Relaxed structures: Ti3Pt3GeSi2

In Ti3Pt3GeSi2, one Ti atom in 12 (site 1 of 2) was replaced by V, Nb or Ta. All runs used one cell of 36 atoms, in which the atoms and the lattice relaxed.

Ti3Pt3GeSi2 (Imm2), relaxed in r2SCAN+rVV10:
{"group": "Imm2", "cell": {"a": 4.155, "b": 12.473, "c": 5.881}, "sites": [["Ge", "2b", 0, 0.5, 0.0001], ["Pt", "2a", 0, 0, 0.2406], ["Pt", "4d", 0, 0.3301, 0.2545], ["Si", "4d", 0, 0.167, 0.0002], ["Ti", "2b", 0, 0.5, 0.4972], ["Ti", "4d", 0, 0.1663, 0.5014]]}

V substituting for Ti (site 1 of 2) in Ti3Pt3GeSi2 (Imm2), 1 in 12, spin-polarized, relaxed in r2SCAN:
36
Lattice="4.1686 -0.0014 -5.8748 4.1686 0.0014 5.8748 -4.1686 -12.5108 -0.003" pbc="T T T"
Pt 2.084 -6.255 -4.347
Ti 0 -10.431 -2.951
Si 2.084 -8.349 -2.943
Ti 0.002 -6.256 -2.922
Ti 4.167 -6.256 -2.922
Si 2.084 -4.17 -2.927
Ti 4.167 -2.082 -2.944
Pt -0.002 -8.383 -1.501
Pt 4.17 -8.383 -1.501
Pt 0.01 -4.13 -1.486
Pt 4.158 -4.13 -1.486
Pt 4.169 -0.001 -1.414
Si 0 -10.422 -0.006
Si 4.168 -10.422 -0.006
Ti -2.084 -8.339 -0.011
Ti 2.084 -8.327 -0.013
Ge 0 -6.256 -0.001
Ge 4.169 -6.256 -0.001
V 2.084 -4.168 -0.013
Ti 6.253 -4.175 -0.007
Si 0.001 -2.091 0.001
Si 4.168 -2.091 0.001
Ti 2.084 -0.007 0.017
Ti 6.253 0 0.018
Pt -2.084 -10.39 1.438
Pt 2.084 -10.377 1.437
Pt 2.084 -2.144 1.437
Pt 6.253 -2.13 1.448
Pt 2.084 -6.231 1.513
Ge 2.084 -12.506 2.932
Ti 0 -10.43 2.924
Si 2.084 -8.334 2.928
Si 2.084 -4.165 2.937
Ti 4.17 -2.08 2.931
Ge 2.084 -0.008 2.934
Pt 4.168 0 4.46

V substituting for Ti (site 1 of 2) in Ti3Pt3GeSi2 (Imm2), 1 in 12, spin-polarized, relaxed in PBEsol:
36
Lattice="4.1435 -0.001 -5.8603 4.1435 0.001 5.8603 -4.1435 -12.4318 -0.0022" pbc="T T T"
Pt 2.072 -6.216 -4.338
Ti 0 -10.366 -2.943
Si 2.072 -8.297 -2.936
Ti 0 -6.211 -2.915
Ti 4.143 -6.211 -2.915
Si 2.072 -4.142 -2.92
Ti 4.144 -2.073 -2.939
Pt -0.001 -8.326 -1.497
Pt 4.145 -8.326 -1.497
Pt 0.021 -4.104 -1.473
Pt 4.123 -4.104 -1.473
Pt 4.144 -0.005 -1.412
Ti 2.072 -12.43 0.016
Si 0 -10.356 -0.005
Si 4.143 -10.356 -0.005
Ti -2.072 -8.286 -0.01
Ti 2.072 -8.272 -0.015
Ge 0.001 -6.213 -0.001
Ge 4.142 -6.213 -0.001
Ti 6.215 -4.15 -0.004
V 2.072 -4.143 -0.013
Si 0 -2.081 0.001
Si 4.144 -2.081 0.001
Ti 2.072 -0.009 0.015
Pt -2.072 -10.327 1.435
Pt 2.072 -10.31 1.434
Pt 2.072 -2.143 1.424
Pt 6.215 -2.115 1.444
Pt 2.072 -6.181 1.503
Ge 2.072 -12.427 2.924
Ti 0 -10.365 2.918
Si 2.072 -8.276 2.92
Si 2.072 -4.139 2.946
Ti 4.143 -2.072 2.922
Ge 2.072 -0.014 2.922
Pt 4.143 -0.004 4.449

V substituting for Ti (site 1 of 2) in Ti3Pt3GeSi2 (Imm2), 1 in 12, spin-polarized, relaxed in r2SCAN+rVV10:
36
Lattice="4.1581 -0.0014 -5.86 4.1581 0.0014 5.86 -4.1581 -12.4792 -0.003" pbc="T T T"
Pt 2.079 -6.239 -4.337
Ti 0 -10.406 -2.944
Si 2.079 -8.328 -2.935
Ti 0.002 -6.24 -2.914
Ti 4.157 -6.24 -2.914
Si 2.079 -4.159 -2.919
Ti 4.156 -2.076 -2.937
Pt -0.002 -8.361 -1.497
Pt 4.16 -8.361 -1.497
Pt 0.011 -4.12 -1.482
Pt 4.147 -4.12 -1.482
Pt 4.159 -0.001 -1.412
Si 0 -10.396 -0.006
Si 4.158 -10.396 -0.006
Ti -2.079 -8.317 -0.011
Ti 2.079 -8.305 -0.013
Ge 0 -6.24 -0.002
Ge 4.158 -6.24 -0.002
V 2.079 -4.158 -0.013
Ti 6.237 -4.165 -0.007
Si 0.001 -2.086 0.001
Si 4.157 -2.086 0.001
Ti 2.079 -0.007 0.016
Ti 6.237 0 0.018
Pt -2.079 -10.364 1.435
Pt 2.079 -10.351 1.434
Pt 2.079 -2.138 1.434
Pt 6.237 -2.124 1.445
Pt 2.079 -6.214 1.508
Ge 2.079 -12.474 2.925
Ti 0 -10.404 2.916
Si 2.079 -8.312 2.921
Si 2.079 -4.154 2.93
Ti 4.16 -2.075 2.923
Ge 2.079 -0.008 2.926
Pt 4.157 0 4.448

V substituting for Ti (site 1 of 2) in Ti3Pt3GeSi2 (Imm2), 1 in 12, spin-polarized, relaxed in HSE06:
36
Lattice="4.1584 -0.0012 -5.8546 4.1584 0.0012 5.8546 -4.1584 -12.4781 -0.0026" pbc="T T T"
Pt 2.079 -6.24 -4.333
Ti 0 -10.401 -2.943
Si 2.079 -8.328 -2.933
Ti 0.002 -6.241 -2.911
Ti 4.156 -6.241 -2.911
Si 2.079 -4.159 -2.919
Ti 4.156 -2.077 -2.931
Pt -0.002 -8.36 -1.496
Pt 4.16 -8.36 -1.496
Pt 0.009 -4.122 -1.478
Pt 4.149 -4.122 -1.478
Pt 0.001 -12.477 -1.418
Si 0 -10.395 -0.007
Si 4.158 -10.395 -0.007
Ti -2.079 -8.32 -0.011
Ti 2.079 -8.307 -0.012
Ge -0.006 -6.248 0
Ge 4.165 -6.248 0
V 2.079 -4.159 -0.009
Ti 6.238 -4.161 -0.004
Si -0.004 -2.077 0.003
Si 4.162 -2.077 0.003
Ti 2.079 -0.008 0.014
Ti 6.238 0.001 0.014
Pt -2.079 -10.366 1.434
Pt 2.079 -10.353 1.432
Pt 2.079 -2.134 1.437
Pt 6.238 -2.119 1.447
Pt 2.079 -6.215 1.506
Ge 2.079 -12.472 2.922
Ti 0 -10.4 2.912
Si 2.079 -8.312 2.917
Si 2.079 -4.154 2.929
Ti 4.161 -2.076 2.924
Ge 2.079 -0.006 2.922
Pt -0.001 -12.476 4.437

Nb substituting for Ti (site 1 of 2) in Ti3Pt3GeSi2 (Imm2), 1 in 12, relaxed in r2SCAN:
36
Lattice="4.1737 -0.0006 -5.9007 4.1737 0.0006 5.9007 -4.1737 -12.5234 -0.0012" pbc="T T T"
Pt 2.087 -6.262 -4.368
Ti 0 -10.44 -2.959
Si 2.087 -8.359 -2.951
Si 2.087 -4.171 -2.972
Ti 4.175 -2.073 -2.96
Ge 2.087 -12.514 -2.945
Ti -0.001 -6.273 -2.936
Ti 4.175 -6.273 -2.936
Pt 0.002 -8.391 -1.502
Pt 4.172 -8.391 -1.502
Pt -0.011 -4.134 -1.512
Pt 4.185 -4.134 -1.512
Pt 4.172 -0.001 -1.416
Ti -2.087 -12.511 0.017
Ti 2.087 -12.516 0.018
Si 0 -10.433 0.002
Si 4.174 -10.433 0.002
Ti -2.087 -8.353 -0.009
Ti 2.087 -8.357 -0.011
Ge -0.015 -6.279 -0.003
Ge 4.189 -6.279 -0.003
Nb 2.087 -4.179 -0.015
Ti 6.261 -4.177 -0.011
Si -0.016 -2.074 -0.002
Si 4.189 -2.074 -0.002
Pt -2.087 -10.395 1.45
Pt 2.087 -10.395 1.45
Pt 2.087 -6.273 1.53
Pt 2.087 -2.109 1.455
Pt 6.261 -2.128 1.45
Ti 0 -10.44 2.942
Ti 4.172 -2.072 2.941
Ge 2.087 -12.518 2.95
Si 2.087 -8.361 2.952
Si 2.087 -4.17 2.961
Pt 4.176 -0.001 4.484

Nb substituting for Ti (site 1 of 2) in Ti3Pt3GeSi2 (Imm2), 1 in 12, relaxed in PBEsol:
36
Lattice="4.1545 -0.0007 -5.8742 4.1545 0.0007 5.8742 -4.1545 -12.464 -0.0014" pbc="T T T"
Pt 2.077 -6.232 -4.349
Si 2.077 -4.151 -2.959
Ge 2.077 -12.454 -2.932
Ti 0 -10.392 -2.946
Si 2.077 -8.319 -2.938
Ti -0.001 -6.243 -2.923
Ti 4.156 -6.243 -2.923
Ti 4.156 -2.062 -2.947
Pt 0.002 -8.351 -1.495
Pt 4.153 -8.351 -1.495
Pt -0.01 -4.116 -1.504
Pt 4.165 -4.116 -1.504
Pt 4.153 -0.001 -1.411
Ti -2.077 -12.451 0.017
Ti 2.077 -12.457 0.017
Si 0 -10.383 0.002
Si 4.154 -10.383 0.002
Ti -2.077 -8.312 -0.009
Ti 2.077 -8.316 -0.011
Ge -0.014 -6.25 -0.004
Ge 4.169 -6.25 -0.004
Nb 2.077 -4.16 -0.015
Ti 6.232 -4.158 -0.011
Si -0.015 -2.065 -0.001
Si 4.169 -2.065 -0.001
Pt -2.077 -10.345 1.443
Pt 2.077 -10.347 1.443
Pt 2.077 -2.099 1.449
Pt 6.232 -2.118 1.444
Pt 2.077 -6.242 1.522
Ge 2.077 -12.459 2.936
Ti 0 -10.392 2.928
Si 2.077 -8.323 2.94
Si 2.077 -4.15 2.946
Ti 4.153 -2.061 2.928
Pt 4.156 0 4.463

Nb substituting for Ti (site 1 of 2) in Ti3Pt3GeSi2 (Imm2), 1 in 12, relaxed in r2SCAN+rVV10:
36
Lattice="4.1634 -0.0005 -5.886 4.1634 0.0005 5.886 -4.1634 -12.4923 -0.0012" pbc="T T T"
Pt 2.082 -6.247 -4.358
Ti 0 -10.415 -2.951
Si 2.082 -4.161 -2.965
Ti 4.165 -2.067 -2.952
Ge 2.082 -12.482 -2.938
Si 2.082 -8.338 -2.944
Ti -0.001 -6.257 -2.929
Ti 4.165 -6.257 -2.929
Pt 0.002 -8.37 -1.497
Pt 4.162 -8.37 -1.497
Pt -0.011 -4.125 -1.508
Pt 4.175 -4.125 -1.508
Pt 4.161 -0.001 -1.414
Ti -2.082 -12.48 0.017
Ti 2.082 -12.485 0.018
Si 0 -10.406 0.002
Si 4.163 -10.406 0.002
Ti -2.082 -8.332 -0.008
Ti 2.082 -8.336 -0.011
Ge -0.015 -6.264 -0.004
Ge 4.178 -6.264 -0.004
Nb 2.082 -4.169 -0.015
Ti 6.245 -4.167 -0.011
Si -0.016 -2.069 -0.002
Si 4.179 -2.069 -0.002
Pt -2.082 -10.37 1.447
Pt 2.082 -10.37 1.447
Pt 6.245 -2.122 1.447
Pt 2.082 -6.258 1.525
Pt 2.082 -2.102 1.452
Ge 2.082 -12.487 2.943
Ti 0 -10.415 2.935
Si 2.082 -8.341 2.946
Ti 4.162 -2.067 2.934
Si 2.082 -4.159 2.953
Pt 4.165 0 4.472

Nb substituting for Ti (site 1 of 2) in Ti3Pt3GeSi2 (Imm2), 1 in 12, relaxed in HSE06:
36
Lattice="4.1599 -0.0007 -5.8841 4.1599 0.0007 5.8841 -4.1599 -12.4807 -0.0016" pbc="T T T"
Pt 2.08 -6.242 -4.359
Si 2.08 -4.158 -2.961
Ti 4.161 -2.07 -2.951
Ge -2.08 -12.476 -2.942
Ge 2.08 -12.472 -2.937
Ti 0 -10.402 -2.95
Si 2.08 -8.33 -2.944
Ti -0.001 -6.251 -2.93
Ti 4.161 -6.251 -2.93
Pt 0.002 -8.359 -1.496
Pt 4.158 -8.359 -1.496
Pt -0.012 -4.123 -1.506
Pt 4.171 -4.123 -1.506
Pt 4.158 -0.001 -1.416
Ti -2.08 -12.469 0.015
Ti 2.08 -12.474 0.016
Si 0 -10.397 0.001
Si 4.16 -10.397 0.001
Ti -2.08 -8.327 -0.007
Ti 2.08 -8.331 -0.01
Ge -0.014 -6.256 -0.004
Ge 4.174 -6.256 -0.004
Nb 2.08 -4.162 -0.015
Ti 6.24 -4.16 -0.01
Si -0.015 -2.069 -0.002
Si 4.175 -2.069 -0.002
Pt -2.08 -10.362 1.447
Pt 2.08 -10.362 1.447
Pt 6.24 -2.117 1.448
Pt 2.08 -6.253 1.521
Pt 2.08 -2.099 1.452
Ti 0 -10.402 2.934
Si 2.08 -8.332 2.944
Ti 4.159 -2.069 2.933
Si 2.08 -4.157 2.951
Pt 4.162 0 4.468

Ta substituting for Ti (site 1 of 2) in Ti3Pt3GeSi2 (Imm2), 1 in 12, relaxed in r2SCAN:
36
Lattice="4.1737 -0.0011 -5.8996 4.1737 0.0011 5.8996 -4.1737 -12.5244 -0.0024" pbc="T T T"
Pt 2.087 -6.261 -4.368
Ge -2.087 -12.522 -2.95
Ti 0 -10.442 -2.958
Si 2.087 -8.358 -2.951
Si 2.087 -4.172 -2.974
Ti 4.174 -2.071 -2.959
Ge 2.087 -12.516 -2.947
Ti -0.001 -6.276 -2.937
Ti 4.175 -6.276 -2.937
Pt 0.001 -8.392 -1.502
Pt 4.172 -8.392 -1.502
Pt -0.002 -4.136 -1.507
Pt 4.176 -4.136 -1.507
Pt 4.172 -0.002 -1.415
Ti -2.087 -12.509 0.017
Ti 2.087 -12.517 0.017
Si 0 -10.433 0.002
Si 4.174 -10.433 0.002
Ti -2.087 -8.354 -0.01
Ti 2.087 -8.36 -0.011
Ge -0.016 -6.282 -0.005
Ge 4.189 -6.282 -0.005
Ta 2.087 -4.179 -0.015
Ti 6.261 -4.177 -0.013
Si -0.014 -2.075 -0.002
Si 4.188 -2.075 -0.002
Pt -2.087 -10.394 1.449
Pt 2.087 -10.397 1.449
Pt 6.261 -2.129 1.449
Pt 2.087 -6.262 1.523
Pt 2.087 -2.116 1.451
Ti 0 -10.44 2.941
Ti 4.173 -2.07 2.941
Si 2.087 -8.361 2.95
Si 2.087 -4.169 2.958
Pt 4.175 -0.001 4.485

Ta substituting for Ti (site 1 of 2) in Ti3Pt3GeSi2 (Imm2), 1 in 12, relaxed in PBEsol:
36
Lattice="4.1548 -0.0011 -5.8744 4.1548 0.0011 5.8744 -4.1548 -12.4649 -0.0024" pbc="T T T"
Pt 2.077 -6.231 -4.35
Si 2.077 -4.152 -2.961
Ge -2.077 -12.462 -2.938
Ge 2.077 -12.455 -2.934
Ti 0 -10.393 -2.947
Si 2.077 -8.319 -2.938
Ti -0.001 -6.246 -2.924
Ti 4.156 -6.246 -2.924
Ti 4.155 -2.06 -2.947
Pt 0.002 -8.352 -1.496
Pt 4.153 -8.352 -1.496
Pt -0.004 -4.117 -1.502
Pt 4.159 -4.117 -1.502
Pt 4.153 -0.002 -1.41
Ti 2.077 -12.458 0.017
Ti -2.077 -12.449 0.016
Si 0 -10.383 0.002
Si 4.155 -10.383 0.002
Ti -2.077 -8.313 -0.01
Ti 2.077 -8.319 -0.012
Ge -0.016 -6.252 -0.005
Ge 4.171 -6.252 -0.005
Ta 2.077 -4.16 -0.015
Ti 6.232 -4.158 -0.013
Si -0.014 -2.065 -0.001
Si 4.169 -2.065 -0.001
Pt -2.077 -10.345 1.443
Pt 2.077 -10.348 1.443
Pt 2.077 -2.104 1.446
Pt 6.232 -2.119 1.443
Pt 2.077 -6.235 1.517
Ti 0 -10.392 2.928
Si 2.077 -8.323 2.939
Si 2.077 -4.149 2.945
Ti 4.154 -2.059 2.928
Pt 4.156 -0.001 4.464

Ta substituting for Ti (site 1 of 2) in Ti3Pt3GeSi2 (Imm2), 1 in 12, relaxed in r2SCAN+rVV10:
36
Lattice="4.1634 -0.0011 -5.8848 4.1634 0.0011 5.8848 -4.1634 -12.4933 -0.0023" pbc="T T T"
Pt 2.082 -6.245 -4.358
Ti 0 -10.416 -2.951
Si 2.082 -4.161 -2.967
Ti 4.164 -2.065 -2.952
Ge -2.082 -12.491 -2.943
Ge 2.082 -12.485 -2.939
Si 2.082 -8.338 -2.943
Ti -0.001 -6.26 -2.93
Ti 4.165 -6.26 -2.93
Pt 0.002 -8.371 -1.498
Pt 4.162 -8.371 -1.498
Pt -0.003 -4.126 -1.504
Pt 4.166 -4.126 -1.504
Pt 4.162 -0.002 -1.412
Ti -2.082 -12.478 0.017
Ti 2.082 -12.486 0.017
Si 0 -10.407 0.002
Si 4.163 -10.407 0.002
Ti -2.082 -8.332 -0.009
Ti 2.082 -8.338 -0.011
Ge -0.016 -6.266 -0.005
Ge 4.179 -6.266 -0.005
Ta 2.082 -4.169 -0.015
Ti 6.245 -4.167 -0.013
Si -0.014 -2.07 -0.002
Si 4.178 -2.07 -0.002
Pt -2.082 -10.369 1.446
Pt 2.082 -10.372 1.446
Pt 2.082 -2.109 1.448
Pt 6.245 -2.123 1.446
Pt 2.082 -6.248 1.519
Ti 0 -10.415 2.934
Si 2.082 -8.341 2.944
Ti 4.163 -2.064 2.933
Si 2.082 -4.158 2.95
Pt 4.165 -0.001 4.472

Ta substituting for Ti (site 1 of 2) in Ti3Pt3GeSi2 (Imm2), 1 in 12, relaxed in HSE06:
36
Lattice="4.1609 -0.0013 -5.883 4.1609 0.0013 5.883 -4.1609 -12.4882 -0.0027" pbc="T T T"
Pt 2.08 -6.24 -4.359
Si 2.08 -4.159 -2.966
Ge -2.08 -12.486 -2.942
Ge 2.08 -12.478 -2.937
Ti 0 -10.409 -2.949
Si 2.08 -8.334 -2.943
Ti -0.001 -6.26 -2.93
Ti 4.162 -6.26 -2.93
Ti 4.161 -2.065 -2.949
Pt 0.002 -8.367 -1.497
Pt 4.159 -8.367 -1.497
Pt -0.006 -4.127 -1.504
Pt 4.167 -4.127 -1.504
Pt 4.159 -0.002 -1.415
Ti -2.08 -12.47 0.015
Ti 2.08 -12.479 0.015
Si 0 -10.403 0.001
Si 4.161 -10.403 0.001
Ti -2.08 -8.333 -0.009
Ti 2.08 -8.34 -0.01
Ge -0.015 -6.264 -0.006
Ge 4.176 -6.264 -0.006
Ta 2.08 -4.165 -0.014
Ti 6.241 -4.163 -0.012
Si -0.014 -2.068 -0.002
Si 4.174 -2.068 -0.002
Pt -2.08 -10.367 1.446
Pt 2.08 -10.37 1.447
Pt 6.241 -2.121 1.446
Pt 2.08 -6.246 1.517
Pt 2.08 -2.105 1.451
Ti 0 -10.408 2.934
Si 2.08 -8.338 2.943
Si 2.08 -4.157 2.946
Ti 4.161 -2.064 2.934
Pt 4.163 -0.001 4.468
